Relaxed structures: BaVF6

In BaVF6, every Ba atom was replaced by Sr or Pb. Each began in the structure of BaVF6, and the atoms and the lattice relaxed within its symmetry.

BaVF6 (R-3m), spin-polarized, relaxed in PBEsol (GPAW):
{"group": "R-3m", "cell": {"a": 7.381, "c": 7.108}, "sites": [["Ba", "3a", 0, 0, 0], ["F", "18h", 0.1008, 0.5504, 0.3222], ["V", "3b", 0, 0, 0.5]]}

BaVF6 (R-3m), spin-polarized, relaxed in GAM (VASP):
{"group": "R-3m", "cell": {"a": 7.479, "c": 7.301}, "sites": [["Ba", "3a", 0, 0, 0], ["F", "18h", 0.1016, 0.5508, 0.3196], ["V", "3b", 0, 0, 0.5]]}

BaVF6 (R-3m), spin-polarized, relaxed in ωB97X (VASP):
{"group": "R-3m", "cell": {"a": 7.402, "c": 7.191}, "sites": [["Ba", "3a", 0, 0, 0], ["F", "18h", 0.1004, 0.5502, 0.3182], ["V", "3b", 0, 0, 0.5]]}

SrVF6 (R-3m), spin-polarized, relaxed in HSE06 (VASP):
{"group": "R-3m", "cell": {"a": 7.196, "c": 6.935}, "sites": [["F", "18h", 0.0958, 0.5479, 0.3239], ["Sr", "3a", 0, 0, 0], ["V", "3b", 0, 0, 0.5]]}

SrVF6 (R-3m), spin-polarized, relaxed in GAM (VASP):
{"group": "R-3m", "cell": {"a": 7.243, "c": 7.05}, "sites": [["F", "18h", 0.0953, 0.5477, 0.3257], ["Sr", "3a", 0, 0, 0], ["V", "3b", 0, 0, 0.5]]}

SrVF6 (R-3m), spin-polarized, relaxed in ωB97X (VASP):
{"group": "R-3m", "cell": {"a": 7.156, "c": 6.935}, "sites": [["F", "18h", 0.094, 0.547, 0.3249], ["Sr", "3a", 0, 0, 0], ["V", "3b", 0, 0, 0.5]]}

PbVF6 (R-3m), spin-polarized, unstable to distortion according to a learned potential, relaxed in PBEsol (GPAW):
{"group": "R-3m", "cell": {"a": 7.192, "c": 6.912}, "sites": [["F", "18h", 0.0961, 0.548, 0.3277], ["Pb", "3a", 0, 0, 0], ["V", "3b", 0, 0, 0.5]]}

PbVF6 (R-3m), spin-polarized, unstable to distortion according to a learned potential, relaxed in r2SCAN (VASP):
{"group": "R-3m", "cell": {"a": 7.2, "c": 6.933}, "sites": [["F", "18h", 0.0944, 0.5472, 0.3242], ["Pb", "3a", 0, 0, 0], ["V", "3b", 0, 0, 0.5]]}

PbVF6 (R-3m), spin-polarized, unstable to distortion according to a learned potential, relaxed in GAM (VASP):
{"group": "R-3m", "cell": {"a": 7.322, "c": 7.154}, "sites": [["F", "18h", 0.0976, 0.5488, 0.3235], ["Pb", "3a", 0, 0, 0], ["V", "3b", 0, 0, 0.5]]}

SrVF6 (R-3m), held on the lattice of BaVF6, spin-polarized, relaxed in HSE06 (VASP):
{"group": "R-3m", "cell": {"a": 7.434, "c": 7.181}, "sites": [["F", "18h", 0.1017, 0.5509, 0.3193], ["Sr", "3a", 0, 0, 0], ["V", "3b", 0, 0, 0.5]]}

SrVF6 (R-3m), held on the lattice of BaVF6, spin-polarized, relaxed in PBEsol (GPAW):
{"group": "R-3m", "cell": {"a": 7.381, "c": 7.108}, "sites": [["F", "18h", 0.1005, 0.5503, 0.3242], ["Sr", "3a", 0, 0, 0], ["V", "3b", 0, 0, 0.5]]}

SrVF6 (R-3m), held on the lattice of BaVF6, spin-polarized, relaxed in GAM (VASP):
{"group": "R-3m", "cell": {"a": 7.48, "c": 7.3}, "sites": [["F", "18h", 0.1009, 0.5504, 0.3211], ["Sr", "3a", 0, 0, 0], ["V", "3b", 0, 0, 0.5]]}
